Relaxed structures: HfTiNb6

In HfTiNb6, one Nb atom in 24 (next to 2 Hf, 10 Nb and 2 Ti) was replaced by V, Ta or W. All runs used one cell of 32 atoms, in which the atoms and the lattice relaxed.

HfTiNb6 (Cmmm), relaxed in r2SCAN:
{"group": "Cmmm", "cell": {"a": 6.623, "b": 9.437, "c": 4.686}, "sites": [["Hf", "2a", 0, 0, 0], ["Nb", "4e", 0.25, 0.25, 0], ["Nb", "4h", 0.2385, 0.5, 0.5], ["Nb", "4j", 0, 0.2499, 0.5], ["Ti", "2b", 0, 0.5, 0]]}

V substituting for Nb (next to 2 Hf, 10 Nb and 2 Ti) in HfTiNb6 (Cmmm), 1 in 24, relaxed in r2SCAN:
{"group": "Fmm2", "cell": {"a": 9.319, "b": 18.872, "c": 13.237}, "sites": [["Hf", "8b", 0.25, 0.25, 0.4996], ["Hf", "8d", 0.2362, 0, 0.2465], ["Nb", "4a", 0, 0, 0.3883], ["Nb", "4a", 0, 0, 0.6245], ["Nb", "4a", 0, 0, 0.8774], ["Nb", "8c", 0, 0.1221, 0.9999], ["Nb", "8c", 0, 0.1229, 0.7506], ["Nb", "8c", 0, 0.1254, 0.2493], ["Nb", "8c", 0, 0.1259, 0.5018], ["Nb", "8c", 0, 0.2464, 0.8691], ["Nb", "8c", 0, 0.2486, 0.6309], ["Nb", "16e", 0.2484, 0.1247, 0.3746], ["Nb", "16e", 0.2488, 0.1248, 0.1249], ["Ti", "8b", 0.25, 0.25, 0.2505], ["Ti", "8d", 0.2459, 0, 0.0037], ["V", "4a", 0, 0, 0.1084]]}

V substituting for Nb (next to 2 Hf, 10 Nb and 2 Ti) in HfTiNb6 (Cmmm), 1 in 24, relaxed in PBEsol:
{"group": "Fmm2", "cell": {"a": 9.255, "b": 18.619, "c": 13.091}, "sites": [["Hf", "8b", 0.25, 0.25, 0.4999], ["Hf", "8d", 0.2431, 0, 0.2476], ["Nb", "4a", 0, 0, 0.3822], ["Nb", "4a", 0, 0, 0.6227], ["Nb", "4a", 0, 0, 0.879], ["Nb", "8c", 0, 0.1223, 0.0008], ["Nb", "8c", 0, 0.1241, 0.249], ["Nb", "8c", 0, 0.1241, 0.7505], ["Nb", "8c", 0, 0.125, 0.5007], ["Nb", "8c", 0, 0.2487, 0.8704], ["Nb", "8c", 0, 0.2499, 0.6296], ["Nb", "16e", 0.2483, 0.1245, 0.1249], ["Nb", "16e", 0.2492, 0.1248, 0.3748], ["Ti", "8b", 0.25, 0.25, 0.2502], ["Ti", "8d", 0.2461, 0, 0.0024], ["V", "4a", 0, 0, 0.1154]]}

Ta substituting for Nb (next to 2 Hf, 10 Nb and 2 Ti) in HfTiNb6 (Cmmm), 1 in 24, relaxed in r2SCAN:
{"group": "Fmm2", "cell": {"a": 9.364, "b": 18.885, "c": 13.252}, "sites": [["Hf", "8b", 0.25, 0.25, 0.0014], ["Hf", "8d", 0.243, 0, 0.752], ["Nb", "4a", 0, 0, 0.3753], ["Nb", "4a", 0, 0, 0.6154], ["Nb", "4a", 0, 0, 0.8885], ["Nb", "8c", 0, 0.124, 0.25], ["Nb", "8c", 0, 0.1247, 0.4988], ["Nb", "8c", 0, 0.1261, 0.001], ["Nb", "8c", 0, 0.1263, 0.7496], ["Nb", "8c", 0, 0.2478, 0.3692], ["Nb", "8c", 0, 0.2484, 0.1308], ["Nb", "16e", 0.249, 0.1238, 0.1252], ["Nb", "16e", 0.2494, 0.1261, 0.8749], ["Ta", "4a", 0, 0, 0.1222], ["Ti", "8b", 0.25, 0.25, 0.2482], ["Ti", "8d", 0.2485, 0, 0.4982]]}

Ta substituting for Nb (next to 2 Hf, 10 Nb and 2 Ti) in HfTiNb6 (Cmmm), 1 in 24, relaxed in PBEsol:
{"group": "Fmm2", "cell": {"a": 9.291, "b": 18.65, "c": 13.114}, "sites": [["Hf", "8b", 0.25, 0.25, 0.0008], ["Hf", "8d", 0.2467, 0, 0.7514], ["Nb", "4a", 0, 0, 0.3763], ["Nb", "4a", 0, 0, 0.6194], ["Nb", "4a", 0, 0, 0.8839], ["Nb", "8c", 0, 0.1245, 0.4995], ["Nb", "8c", 0, 0.125, 0.25], ["Nb", "8c", 0, 0.1256, 0.0003], ["Nb", "8c", 0, 0.1256, 0.7498], ["Nb", "8c", 0, 0.2493, 0.3704], ["Nb", "8c", 0, 0.2495, 0.1294], ["Nb", "16e", 0.249, 0.124, 0.1251], ["Nb", "16e", 0.2497, 0.1256, 0.8749], ["Ta", "4a", 0, 0, 0.1213], ["Ti", "8b", 0.25, 0.25, 0.249], ["Ti", "8d", 0.2485, 0, 0.499]]}

W substituting for Nb (next to 2 Hf, 10 Nb and 2 Ti) in HfTiNb6 (Cmmm), 1 in 24, relaxed in r2SCAN:
{"group": "Fmm2", "cell": {"a": 9.342, "b": 18.894, "c": 13.226}, "sites": [["Hf", "8b", 0.25, 0.25, 0.4983], ["Hf", "8d", 0.243, 0, 0.2466], ["Nb", "4a", 0, 0, 0.386], ["Nb", "4a", 0, 0, 0.6192], ["Nb", "4a", 0, 0, 0.8746], ["Nb", "8c", 0, 0.1227, 0.001], ["Nb", "8c", 0, 0.1233, 0.2492], ["Nb", "8c", 0, 0.1245, 0.7498], ["Nb", "8c", 0, 0.1254, 0.5003], ["Nb", "8c", 0, 0.2475, 0.6304], ["Nb", "8c", 0, 0.2493, 0.3686], ["Nb", "16e", 0.2484, 0.126, 0.6247], ["Nb", "16e", 0.2499, 0.1241, 0.375], ["Ti", "8b", 0.25, 0.25, 0.2512], ["Ti", "8d", 0.2388, 0, 0.0049], ["W", "4a", 0, 0, 0.1209]]}

W substituting for Nb (next to 2 Hf, 10 Nb and 2 Ti) in HfTiNb6 (Cmmm), 1 in 24, relaxed in PBEsol:
{"group": "Fmm2", "cell": {"a": 9.26, "b": 18.662, "c": 13.091}, "sites": [["Hf", "8b", 0.25, 0.25, 0.4991], ["Hf", "8d", 0.2458, 0, 0.2478], ["Nb", "4a", 0, 0, 0.3825], ["Nb", "4a", 0, 0, 0.6201], ["Nb", "4a", 0, 0, 0.8763], ["Nb", "8c", 0, 0.1228, 0.0009], ["Nb", "8c", 0, 0.1233, 0.2492], ["Nb", "8c", 0, 0.1249, 0.5001], ["Nb", "8c", 0, 0.1249, 0.7499], ["Nb", "8c", 0, 0.2493, 0.6291], ["Nb", "8c", 0, 0.2496, 0.3702], ["Nb", "16e", 0.2495, 0.1255, 0.6249], ["Nb", "16e", 0.2499, 0.1246, 0.8749], ["Ti", "8b", 0.25, 0.25, 0.2503], ["Ti", "8d", 0.2424, 0, 0.0033], ["W", "4a", 0, 0, 0.1217]]}
